Relaxed structures: Cr2TeO6

Films of Cr2TeO6 with (001) faces were cut to different thicknesses. Each has the bulk's composition, and bare surfaces. The in-plane lattice was held at the bulk's, and all atoms relaxed.

Cr2TeO6 (P42/mnm), spin-polarized, relaxed in HSE06:
{"group": "P4_2/mnm", "cell": {"a": 4.542, "c": 9.019}, "sites": [["Cr", "4e", 0, 0, 0.3345], ["O", "4f", 0.1995, 0.8005, 0.5], ["O", "8j", 0.1921, 0.8079, 0.1625], ["Te", "2a", 0, 0, 0]]}

Cr2TeO6 (P42/mnm), spin-polarized, relaxed in PBEsol (doubtful):
{"group": "P4_2/mnm", "cell": {"a": 4.547, "c": 9.134}, "sites": [["Cr", "4e", 0, 0, 0.3325], ["O", "4f", 0.1814, 0.8186, 0.5], ["O", "8j", 0.2004, 0.7996, 0.1773], ["Te", "2a", 0, 0, 0]]}

Cr2TeO6 (P42/mnm), spin-polarized, relaxed in r2SCAN:
{"group": "P4_2/mnm", "cell": {"a": 4.551, "c": 9.052}, "sites": [["Cr", "4e", 0, 0, 0.3344], ["O", "4f", 0.1986, 0.8014, 0.5], ["O", "8j", 0.1927, 0.8073, 0.1633], ["Te", "2a", 0, 0, 0]]}

The (001) surface of Cr2TeO6 (P42/mnm), 4.6 Å film, spin-polarized, relaxed in HSE06:
9
Lattice="4.5429 0 0 0 4.5429 0 0 0 16.2388" pbc="T T F"
O 3.627 0.916 6.699
O 0.916 3.627 6.699
Cr 2.271 2.271 6.763
Te 0 0 8.119
O 1.383 1.383 8.119
O 3.16 3.16 8.119
O 3.627 0.916 9.54
Cr 2.271 2.271 9.475
O 0.916 3.627 9.54

The (001) surface of Cr2TeO6 (P42/mnm), 4.6 Å film, spin-polarized, relaxed in PBEsol (doubtful):
9
Lattice="4.5466 0 0 0 4.5466 0 0 0 16.2388" pbc="T T F"
O 3.49 1.056 6.439
O 1.056 3.49 6.439
Cr 2.273 2.273 6.734
Te 0 0 8.119
O 1.439 1.439 8.119
O 3.107 3.107 8.119
Cr 2.273 2.273 9.504
O 3.49 1.056 9.8
O 1.056 3.49 9.8

The (001) surface of Cr2TeO6 (P42/mnm), 4.6 Å film, spin-polarized, relaxed in r2SCAN:
9
Lattice="4.5513 0 0 0 4.5513 0 0 0 16.2388" pbc="T T F"
O 3.633 0.918 6.685
O 0.918 3.633 6.685
Cr 2.276 2.276 6.754
Te 0 0 8.119
O 1.389 1.389 8.119
O 3.162 3.162 8.119
Cr 2.276 2.276 9.485
O 3.633 0.918 9.554
O 0.918 3.633 9.554

The (001) surface of Cr2TeO6 (P42/mnm), 9.1 Å film, spin-polarized, relaxed in HSE06 (doubtful: the cell's symmetry or starting geometry may have kept it from a lower structure):
18
Lattice="4.5429 0 0 0 4.5429 0 0 0 20.8052" pbc="T T F"
O 3.247 1.296 5.941
O 1.296 3.247 5.941
Cr 2.271 2.271 6.706
Te 0 0 8.108
O 1.436 1.436 8.121
O 3.107 3.107 8.121
O 3.673 0.87 9.586
Cr 2.271 2.271 9.646
O 0.87 3.673 9.586
Cr 0 0 11.159
O 1.401 1.401 11.219
O 3.142 3.142 11.219
O 3.707 0.836 12.684
Te 2.271 2.271 12.697
O 0.836 3.707 12.684
Cr 0 0 14.099
O 0.975 0.975 14.864
O 3.568 3.568 14.864

The (001) surface of Cr2TeO6 (P42/mnm), 9.1 Å film, spin-polarized, relaxed in PBEsol:
18
Lattice="4.5466 0 0 0 4.5466 0 0 0 20.8052" pbc="T T F"
O 3.269 1.278 5.973
O 1.278 3.269 5.973
Cr 2.273 2.273 6.738
Te 0 0 8.077
O 1.444 1.444 8.137
O 3.102 3.102 8.137
O 3.67 0.876 9.599
O 0.876 3.67 9.599
Cr 2.273 2.273 9.669
Cr 0 0 11.136
O 1.397 1.397 11.207
O 3.15 3.15 11.207
O 3.717 0.829 12.669
Te 2.273 2.273 12.728
O 0.829 3.717 12.669
Cr 0 0 14.067
O 0.995 0.995 14.832
O 3.551 3.551 14.832

The (001) surface of Cr2TeO6 (P42/mnm), 9.1 Å film, spin-polarized, relaxed in r2SCAN:
18
Lattice="4.5513 0 0 0 4.5513 0 0 0 20.8052" pbc="T T F"
O 3.262 1.289 5.931
O 1.289 3.262 5.931
Cr 2.276 2.276 6.702
Te 0 0 8.091
O 1.44 1.44 8.118
O 3.112 3.112 8.118
O 3.677 0.874 9.587
O 0.874 3.677 9.587
Cr 2.276 2.276 9.651
Cr 0 0 11.154
O 1.402 1.402 11.219
O 3.149 3.149 11.219
O 3.715 0.836 12.687
Te 2.276 2.276 12.714
O 0.836 3.715 12.687
Cr 0 0 14.103
O 0.987 0.987 14.874
O 3.565 3.565 14.874

The (001) surface of Cr2TeO6 (P42/mnm), 13.7 Å film, spin-polarized, relaxed in HSE06 (doubtful: the cell's symmetry or starting geometry may have kept it from a lower structure):
27
Lattice="4.5429 0 0 0 4.5429 0 0 0 25.3716" pbc="T T F"
O 3.247 1.296 5.965
O 1.296 3.247 5.965
Cr 2.271 2.271 6.729
Te 0 0 8.14
O 1.435 1.435 8.144
O 3.108 3.108 8.144
O 3.675 0.868 9.62
O 0.868 3.675 9.62
Cr 2.271 2.271 9.669
Cr 0 0 11.19
O 1.397 1.397 11.223
O 3.146 3.146 11.223
O 3.638 0.905 12.686
Te 2.271 2.271 12.686
O 0.905 3.638 12.686
O 1.397 1.397 14.149
O 3.146 3.146 14.149
Cr 0 0 14.181
Cr 2.271 2.271 15.703
O 3.675 0.868 15.751
O 0.868 3.675 15.751
Te 0 0 17.232
O 1.435 1.435 17.227
O 3.108 3.108 17.227
Cr 2.271 2.271 18.642
O 3.247 1.296 19.406
O 1.296 3.247 19.406

The (001) surface of Cr2TeO6 (P42/mnm), 13.7 Å film, spin-polarized, relaxed in PBEsol:
27
Lattice="4.5466 0 0 0 4.5466 0 0 0 25.3716" pbc="T T F"
O 3.268 1.279 5.958
O 1.279 3.268 5.958
Cr 2.273 2.273 6.723
Te 0 0 8.077
O 1.445 1.445 8.117
O 3.102 3.102 8.117
O 3.666 0.88 9.591
O 0.88 3.666 9.591
Cr 2.273 2.273 9.657
O 1.36 1.36 11.046
O 3.186 3.186 11.046
Cr 0 0 11.158
O 3.724 0.822 12.686
Te 2.273 2.273 12.686
O 0.822 3.724 12.686
Cr 0 0 14.214
O 1.36 1.36 14.326
O 3.186 3.186 14.326
Cr 2.273 2.273 15.715
O 3.666 0.88 15.781
O 0.88 3.666 15.781
Te 0 0 17.295
O 1.445 1.445 17.255
O 3.102 3.102 17.255
Cr 2.273 2.273 18.649
O 3.268 1.279 19.414
O 1.279 3.268 19.414

The (001) surface of Cr2TeO6 (P42/mnm), 13.7 Å film, spin-polarized, relaxed in r2SCAN:
27
Lattice="4.5513 0 0 0 4.5513 0 0 0 25.3716" pbc="T T F"
O 3.263 1.289 5.945
O 1.289 3.263 5.945
Cr 2.276 2.276 6.714
Te 0 0 8.115
O 1.44 1.44 8.131
O 3.112 3.112 8.131
O 3.679 0.872 9.612
O 0.872 3.679 9.612
Cr 2.276 2.276 9.662
Cr 0 0 11.183
O 1.397 1.397 11.209
O 3.154 3.154 11.209
O 3.649 0.902 12.686
Te 2.276 2.276 12.686
O 0.902 3.649 12.686
Cr 0 0 14.189
O 1.397 1.397 14.163
O 3.154 3.154 14.163
Cr 2.276 2.276 15.71
O 3.679 0.872 15.76
O 0.872 3.679 15.76
O 1.44 1.44 17.241
O 3.112 3.112 17.241
Te 0 0 17.256
Cr 2.276 2.276 18.657
O 3.263 1.289 19.427
O 1.289 3.263 19.427

The (001) surface of Cr2TeO6 (P42/mnm), 18.3 Å film, spin-polarized, relaxed in HSE06 (doubtful: the cell's symmetry or starting geometry may have kept it from a lower structure):
36
Lattice="4.5429 0 0 0 4.5429 0 0 0 29.938" pbc="T T F"
O 3.247 1.296 5.993
O 1.296 3.247 5.993
Cr 2.271 2.271 6.758
Te 0 0 8.168
O 1.435 1.435 8.173
O 3.108 3.108 8.173
O 3.675 0.868 9.648
O 0.868 3.675 9.648
Cr 2.271 2.271 9.698
Cr 0 0 11.218
O 1.397 1.397 11.252
O 3.146 3.146 11.252
O 3.637 0.906 12.712
Te 2.271 2.271 12.716
O 0.906 3.637 12.712
Cr 0 0 14.205
O 1.399 1.399 14.181
O 3.144 3.144 14.181
Cr 2.271 2.271 15.733
O 3.67 0.873 15.757
O 0.873 3.67 15.757
Te 0 0 17.222
O 1.366 1.366 17.226
O 3.177 3.177 17.226
O 3.669 0.874 18.686
Cr 2.271 2.271 18.72
O 0.874 3.669 18.686
Cr 0 0 20.24
O 1.403 1.403 20.29
O 3.14 3.14 20.29
O 3.707 0.836 21.765
Te 2.271 2.271 21.77
O 0.836 3.707 21.765
Cr 0 0 23.18
O 0.976 0.976 23.945
O 3.567 3.567 23.945

The (001) surface of Cr2TeO6 (P42/mnm), 18.3 Å film, spin-polarized, relaxed in PBEsol:
36
Lattice="4.5466 0 0 0 4.5466 0 0 0 29.938" pbc="T T F"
O 3.268 1.279 5.951
O 1.279 3.268 5.951
Cr 2.273 2.273 6.717
Te 0 0 8.067
O 1.445 1.445 8.111
O 3.102 3.102 8.111
O 3.665 0.882 9.58
O 0.882 3.665 9.58
Cr 2.273 2.273 9.659
O 1.356 1.356 11.021
O 3.191 3.191 11.021
Cr 0 0 11.144
O 3.725 0.822 12.659
Te 2.273 2.273 12.706
O 0.822 3.725 12.659
Cr 0 0 14.198
O 1.364 1.364 14.298
O 3.182 3.182 14.298
O 3.637 0.909 15.64
O 0.909 3.637 15.64
Cr 2.273 2.273 15.74
Te 0 0 17.232
O 1.451 1.451 17.279
O 3.095 3.095 17.279
Cr 2.273 2.273 18.794
O 3.629 0.918 18.917
O 0.918 3.629 18.917
Cr 0 0 20.279
O 1.391 1.391 20.358
O 3.155 3.155 20.358
O 3.718 0.829 21.827
O 0.829 3.718 21.827
Te 2.273 2.273 21.871
Cr 0 0 23.221
O 0.995 0.995 23.987
O 3.552 3.552 23.987

The (001) surface of Cr2TeO6 (P42/mnm), 18.3 Å film, spin-polarized, relaxed in r2SCAN:
36
Lattice="4.5513 0 0 0 4.5513 0 0 0 29.938" pbc="T T F"
O 3.263 1.289 5.966
O 1.289 3.263 5.966
Cr 2.276 2.276 6.736
Te 0 0 8.135
O 1.44 1.44 8.152
O 3.112 3.112 8.152
O 3.679 0.872 9.632
O 0.872 3.679 9.632
Cr 2.276 2.276 9.683
Cr 0 0 11.201
O 1.397 1.397 11.231
O 3.154 3.154 11.231
O 3.648 0.903 12.703
Te 2.276 2.276 12.708
O 0.903 3.648 12.703
Cr 0 0 14.202
O 1.399 1.399 14.186
O 3.153 3.153 14.186
Cr 2.276 2.276 15.736
O 3.674 0.877 15.752
O 0.877 3.674 15.752
Te 0 0 17.23
O 1.373 1.373 17.235
O 3.179 3.179 17.235
O 3.673 0.879 18.707
Cr 2.276 2.276 18.737
O 0.879 3.673 18.707
Cr 0 0 20.255
O 1.403 1.403 20.306
O 3.148 3.148 20.306
O 3.715 0.836 21.786
Te 2.276 2.276 21.803
O 0.836 3.715 21.786
Cr 0 0 23.202
O 0.987 0.987 23.972
O 3.564 3.564 23.972
